Crystal record: Tl3In2Cl2Br3 (Cm)

This crystal was modelled from Tl5Cl2Br3 (C2/m) by replacing 40% of the Tl by In in an ordered pattern.

r2SCAN: meta-GGA DFT, gave the structure
HSE06: hybrid DFT, at the r2SCAN geometry
PBEsol: plane-wave DFT, relaxed for itself

Computing times, on virtual CPUs of a shared AMD EPYC server
Method | k-points | One run
r2SCAN | 6×6×6 | 4.2 min on 1 CPU
PBEsol | 6×6×6 | 2.6 min on 1 CPU
r2SCAN+rVV10 | 6×6×6 | 96 s on 2 CPUs
HSE06 | 3×3×3 | 85 s on 2 CPUs
One run is the wall time to compute the 10-atom cell from scratch, at fixed geometry with those k-points, plus any analysis of its bands, orbitals and charges, which differs between methods.

Spin-orbit coupling is left out of the properties listed below, though the crystal holds Tl. The formation energy's elemental references include the Br2 molecule.

The crystal is monoclinic (Cm). Its primitive cell in POSCAR format:
Tl3In2Cl2Br3
1.0
0 -4.6489 0
-7.7006 2.3245 -0.0246
-2.1284 2.3245 -9.8557
Cl Br Tl In
2 3 3 2
Direct
0.5977 0.2903 0.9051
0.4018 0.7106 0.0931
0.0021 0.5028 0.5014
0.7892 0.88 0.6985
0.2071 0.1137 0.3005
0.0002 0.0011 0.9994
0.8035 0.4183 0.1887
0.4034 0.1974 0.6094
0.1979 0.5831 0.8127
0.597 0.8026 0.3913

Property | Method and value
Band gap (eV) | r2SCAN gives 2.01, HSE06 gives 2.39, PBEsol gives 1.41
Formation energy (eV/atom) | r2SCAN gives −0.998, PBEsol gives −0.835
Volume per atom (Å³) | r2SCAN gives 35.26, PBEsol gives 33.37
Mean static permittivity | PBEsol gives 24.3
Bulk modulus (GPa) | PBEsol gives 22
Mean electronic permittivity | r2SCAN gives 4.80, PBEsol gives 5.72

In r2SCAN the gap is direct; the valence edge is mainly Br p and In s; the conduction edge is mainly Tl p and In p.

At 0 K, r2SCAN finds a vibration that is very soft or unstable, though PBEsol finds no imaginary vibration at the zone centre.